Computed properties of GaB5Sb2As4 (Cm)

This crystal was modelled from GaB5As6 (Cm; itself made from BAs by substitution) by replacing 33.3% of the As by Sb in an ordered pattern.

Method
Our DFT code relaxed the cell in r2SCAN, with our DFT code's soft PAW datasets, plane waves to 500 eV, Gaussian smearing of 0.1 eV. That geometry also served for PBEsol (VASP). A copy was also relaxed with PBE (our DFT code) and the machine-learned potential MACE-MPA-0.

Computing times, on virtual CPUs of a shared Intel Xeon (Granite Rapids) server
Method | k-points | One run
r2SCAN (our DFT code) | 10×10×4 | 2.4 min on 6 CPUs
r2SCAN (VASP) | 10×10×4 | not given
PBE (our DFT code) | 10×10×4 | 4.7 min on 2 CPUs
PBEsol (VASP) | 10×10×4 | not given
MACE-MPA-0 | n/a | under 1 s on 1 CPU
One run is the wall time to compute the 12-atom cell from scratch, at fixed geometry with those k-points, plus any analysis of its bands, orbitals and charges, which differs between methods.

Structure
Monoclinic, Cm (No. 8), with a = 13.459 Å, b = 3.576 Å, c = 8.572 Å, β = 105.9°
B 2a (0.7573, 0, 0.916), 2a (0.1494, 0, 0.179), 2a (0.0994, 0, 0.579), 2a (0.5007, 0, 0.859), 2a (0.4344, 0, 0.208)
Ga 2a (0.8110, 0, 0.508)
Sb 2a (0.8962, 0, 0.807), 2a (0.9516, 0, 0.370)
As 2a (0.2747, 0, 0.060), 2a (0.1999, 0, 0.432), 2a (0.6140, 0, 0.728), 2a (0.5614, 0, 0.104)

Ga has 2 As at 2.31 and 2 Sb at 2.49 to 2.51 Å.

Stability
At 0 K, MACE-MPA-0 finds no imaginary vibration in a supercell of 24 atoms. In r2SCAN it is unstable against its elements.

Properties
Property | r2SCAN | PBE | MACE-MPA-0 | PBEsol
Band gap (eV) | 0.50 | 0.33 | n/a | 0.28
Formation energy (eV/atom) | 0.130 | 0.201 | 0.199 | n/a
Volume per atom (Å³) | 16.53 | 16.82 | 16.80 | n/a
Bulk modulus (GPa) | n/a | n/a | 109 | n/a
Harmonic-mean electron mass (m_e) | 0.352 | 0.392 | n/a | n/a
Harmonic-mean hole mass (m_e) | 0.24 | 0.24 | n/a | n/a

In r2SCAN the gap is direct; the valence edge is mainly As p and B p.